Relaxed structures: TaNbMo4P6

In TaNbMo4P6, one P atom in 18 (next to 3 Mo and 3 Ta) was replaced by As or Sb. All runs used one cell of 36 atoms, in which the atoms and the lattice relaxed.

TaNbMo4P6 (P-6m2), relaxed in r2SCAN:
{"group": "P-6m2", "cell": {"a": 3.26, "c": 19.406}, "sites": [["Mo", "2g", 0, 0, 0.1691], ["Mo", "2g", 0, 0, 0.3315], ["Nb", "1a", 0, 0, 0], ["P", "2h", "1/3", "2/3", 0.087], ["P", "2h", "1/3", "2/3", 0.2503], ["P", "2h", "1/3", "2/3", 0.4135], ["Ta", "1b", 0, 0, 0.5]]}

TaNbMo4P6 (P-6m2), relaxed in PBEsol:
{"group": "P-6m2", "cell": {"a": 3.227, "c": 19.381}, "sites": [["Mo", "2g", 0, 0, 0.1689], ["Mo", "2g", 0, 0, 0.3314], ["Nb", "1a", 0, 0, 0], ["P", "2h", "1/3", "2/3", 0.0868], ["P", "2h", "1/3", "2/3", 0.2501], ["P", "2h", "1/3", "2/3", 0.4134], ["Ta", "1b", 0, 0, 0.5]]}

TaNbMo4P6 (P-6m2), relaxed in HSE06:
{"group": "P-6m2", "cell": {"a": 3.23, "c": 19.365}, "sites": [["Mo", "2g", 0, 0, 0.169], ["Mo", "2g", 0, 0, 0.3312], ["Nb", "1a", 0, 0, 0], ["P", "2i", "2/3", "1/3", 0.0871], ["P", "2i", "2/3", "1/3", 0.25], ["P", "2i", "2/3", "1/3", 0.4129], ["Ta", "1b", 0, 0, 0.5]]}

TaNbMo4P6 (P-6m2), relaxed in HSE12s:
{"group": "P-6m2", "cell": {"a": 3.223, "c": 19.329}, "sites": [["Mo", "2g", 0, 0, 0.169], ["Mo", "2g", 0, 0, 0.3312], ["Nb", "1a", 0, 0, 0], ["P", "2i", "2/3", "1/3", 0.0872], ["P", "2i", "2/3", "1/3", 0.25], ["P", "2i", "2/3", "1/3", 0.4128], ["Ta", "1b", 0, 0, 0.5]]}

As substituting for P (next to 3 Mo and 3 Ta) in TaNbMo4P6 (P-6m2), 1 in 18, relaxed in r2SCAN:
{"group": "P31m", "cell": {"a": 5.657, "c": 19.454}, "sites": [["As", "1a", 0, 0, 0.4132], ["Mo", "3c", 0, 0.6581, 0.3299], ["Mo", "3c", 0, 0.6664, 0.8312], ["Mo", "3c", 0, 0.6668, 0.1682], ["Mo", "3c", 0, 0.667, 0.6694], ["Nb", "3c", 0, 0.6666, 0.9997], ["P", "1a", 0, 0, 0.0866], ["P", "1a", 0, 0, 0.25], ["P", "1a", 0, 0, 0.5868], ["P", "1a", 0, 0, 0.7503], ["P", "1a", 0, 0, 0.913], ["P", "2b", "1/3", "2/3", 0.0864], ["P", "2b", "1/3", "2/3", 0.2485], ["P", "2b", "1/3", "2/3", 0.4136], ["P", "2b", "1/3", "2/3", 0.5878], ["P", "2b", "1/3", "2/3", 0.7503], ["P", "2b", "1/3", "2/3", 0.913], ["Ta", "3c", 0, 0.6608, 0.5019]]}

As substituting for P (next to 3 Mo and 3 Ta) in TaNbMo4P6 (P-6m2), 1 in 18, relaxed in PBEsol:
{"group": "P31m", "cell": {"a": 5.599, "c": 19.43}, "sites": [["As", "1a", 0, 0, 0.4131], ["Mo", "3c", 0, 0.6582, 0.3297], ["Mo", "3c", 0, 0.6665, 0.8314], ["Mo", "3c", 0, 0.6669, 0.168], ["Mo", "3c", 0, 0.6671, 0.6695], ["Nb", "3c", 0, 0.6666, 0.9997], ["P", "1a", 0, 0, 0.0863], ["P", "1a", 0, 0, 0.25], ["P", "1a", 0, 0, 0.587], ["P", "1a", 0, 0, 0.7505], ["P", "1a", 0, 0, 0.9132], ["P", "2b", "1/3", "2/3", 0.0861], ["P", "2b", "1/3", "2/3", 0.2483], ["P", "2b", "1/3", "2/3", 0.4134], ["P", "2b", "1/3", "2/3", 0.5881], ["P", "2b", "1/3", "2/3", 0.7505], ["P", "2b", "1/3", "2/3", 0.9132], ["Ta", "3c", 0, 0.6608, 0.5019]]}

As substituting for P (next to 3 Mo and 3 Ta) in TaNbMo4P6 (P-6m2), 1 in 18, relaxed in HSE06:
{"group": "P31m", "cell": {"a": 5.603, "c": 19.415}, "sites": [["As", "1a", 0, 0, 0.4127], ["Mo", "3c", 0, 0.6585, 0.3296], ["Mo", "3c", 0, 0.6664, 0.8314], ["Mo", "3c", 0, 0.6668, 0.1681], ["Mo", "3c", 0, 0.667, 0.6697], ["Nb", "3c", 0, 0.6666, 0.9997], ["P", "1a", 0, 0, 0.0866], ["P", "1a", 0, 0, 0.2498], ["P", "1a", 0, 0, 0.5875], ["P", "1a", 0, 0, 0.7506], ["P", "1a", 0, 0, 0.9129], ["P", "2b", "1/3", "2/3", 0.0864], ["P", "2b", "1/3", "2/3", 0.2483], ["P", "2b", "1/3", "2/3", 0.4129], ["P", "2b", "1/3", "2/3", 0.5885], ["P", "2b", "1/3", "2/3", 0.7506], ["P", "2b", "1/3", "2/3", 0.913], ["Ta", "3c", 0, 0.661, 0.5019]]}

As substituting for P (next to 3 Mo and 3 Ta) in TaNbMo4P6 (P-6m2), 1 in 18, relaxed in HSE12s:
{"group": "P31m", "cell": {"a": 5.591, "c": 19.379}, "sites": [["As", "1a", 0, 0, 0.4126], ["Mo", "3c", 0, 0.6586, 0.3295], ["Mo", "3c", 0, 0.6664, 0.8313], ["Mo", "3c", 0, 0.6668, 0.1681], ["Mo", "3c", 0, 0.667, 0.6697], ["Nb", "3c", 0, 0.6666, 0.9997], ["P", "1a", 0, 0, 0.0867], ["P", "1a", 0, 0, 0.2497], ["P", "1a", 0, 0, 0.5877], ["P", "1a", 0, 0, 0.7506], ["P", "1a", 0, 0, 0.9128], ["P", "2b", "1/3", "2/3", 0.0865], ["P", "2b", "1/3", "2/3", 0.2483], ["P", "2b", "1/3", "2/3", 0.4127], ["P", "2b", "1/3", "2/3", 0.5886], ["P", "2b", "1/3", "2/3", 0.7506], ["P", "2b", "1/3", "2/3", 0.9128], ["Ta", "3c", 0, 0.6611, 0.5019]]}

Sb substituting for P (next to 3 Mo and 3 Ta) in TaNbMo4P6 (P-6m2), 1 in 18, relaxed in r2SCAN:
{"group": "P31m", "cell": {"a": 5.678, "c": 19.553}, "sites": [["Mo", "3c", 0, 0.6403, 0.3268], ["Mo", "3c", 0, 0.6661, 0.8319], ["Mo", "3c", 0, 0.6672, 0.1663], ["Mo", "3c", 0, 0.6678, 0.6712], ["Nb", "3c", 0, 0.6664, 0.9991], ["P", "1a", 0, 0, 0.0855], ["P", "1a", 0, 0, 0.2494], ["P", "1a", 0, 0, 0.5881], ["P", "1a", 0, 0, 0.7517], ["P", "1a", 0, 0, 0.9131], ["P", "2b", "1/3", "2/3", 0.0851], ["P", "2b", "1/3", "2/3", 0.2449], ["P", "2b", "1/3", "2/3", 0.4136], ["P", "2b", "1/3", "2/3", 0.5909], ["P", "2b", "1/3", "2/3", 0.7516], ["P", "2b", "1/3", "2/3", 0.9131], ["Sb", "1a", 0, 0, 0.4115], ["Ta", "3c", 0, 0.6512, 0.5054]]}

Sb substituting for P (next to 3 Mo and 3 Ta) in TaNbMo4P6 (P-6m2), 1 in 18, relaxed in PBEsol:
{"group": "P31m", "cell": {"a": 5.62, "c": 19.528}, "sites": [["Mo", "3c", 0, 0.6403, 0.3265], ["Mo", "3c", 0, 0.6662, 0.8321], ["Mo", "3c", 0, 0.6676, 0.166], ["Mo", "3c", 0, 0.6681, 0.6714], ["Nb", "3c", 0, 0.6664, 0.9991], ["P", "1a", 0, 0, 0.0851], ["P", "1a", 0, 0, 0.2496], ["P", "1a", 0, 0, 0.5882], ["P", "1a", 0, 0, 0.7519], ["P", "1a", 0, 0, 0.9133], ["P", "2b", "1/3", "2/3", 0.0848], ["P", "2b", "1/3", "2/3", 0.2445], ["P", "2b", "1/3", "2/3", 0.4135], ["P", "2b", "1/3", "2/3", 0.5912], ["P", "2b", "1/3", "2/3", 0.7518], ["P", "2b", "1/3", "2/3", 0.9133], ["Sb", "1a", 0, 0, 0.4115], ["Ta", "3c", 0, 0.6513, 0.5055]]}

Sb substituting for P (next to 3 Mo and 3 Ta) in TaNbMo4P6 (P-6m2), 1 in 18, relaxed in HSE06:
{"group": "P31m", "cell": {"a": 5.623, "c": 19.521}, "sites": [["Mo", "3c", 0, 0.641, 0.3264], ["Mo", "3c", 0, 0.666, 0.8321], ["Mo", "3c", 0, 0.667, 0.1662], ["Mo", "3c", 0, 0.6679, 0.6716], ["Nb", "3c", 0, 0.6664, 0.9991], ["P", "1a", 0, 0, 0.0856], ["P", "1a", 0, 0, 0.249], ["P", "1a", 0, 0, 0.5889], ["P", "1a", 0, 0, 0.7519], ["P", "1a", 0, 0, 0.9131], ["P", "2b", "1/3", "2/3", 0.0851], ["P", "2b", "1/3", "2/3", 0.2446], ["P", "2b", "1/3", "2/3", 0.4128], ["P", "2b", "1/3", "2/3", 0.5914], ["P", "2b", "1/3", "2/3", 0.7519], ["P", "2b", "1/3", "2/3", 0.9131], ["Sb", "1a", 0, 0, 0.4111], ["Ta", "3c", 0, 0.6518, 0.5055]]}

Sb substituting for P (next to 3 Mo and 3 Ta) in TaNbMo4P6 (P-6m2), 1 in 18, relaxed in HSE12s:
{"group": "P31m", "cell": {"a": 5.611, "c": 19.486}, "sites": [["Mo", "3c", 0, 0.6415, 0.3263], ["Mo", "3c", 0, 0.6661, 0.8321], ["Mo", "3c", 0, 0.6671, 0.1662], ["Mo", "3c", 0, 0.6679, 0.6716], ["Nb", "3c", 0, 0.6664, 0.9991], ["P", "1a", 0, 0, 0.0856], ["P", "1a", 0, 0, 0.249], ["P", "1a", 0, 0, 0.589], ["P", "1a", 0, 0, 0.752], ["P", "1a", 0, 0, 0.913], ["P", "2b", "1/3", "2/3", 0.0852], ["P", "2b", "1/3", "2/3", 0.2446], ["P", "2b", "1/3", "2/3", 0.4125], ["P", "2b", "1/3", "2/3", 0.5916], ["P", "2b", "1/3", "2/3", 0.7519], ["P", "2b", "1/3", "2/3", 0.913], ["Sb", "1a", 0, 0, 0.4111], ["Ta", "3c", 0, 0.6518, 0.5055]]}
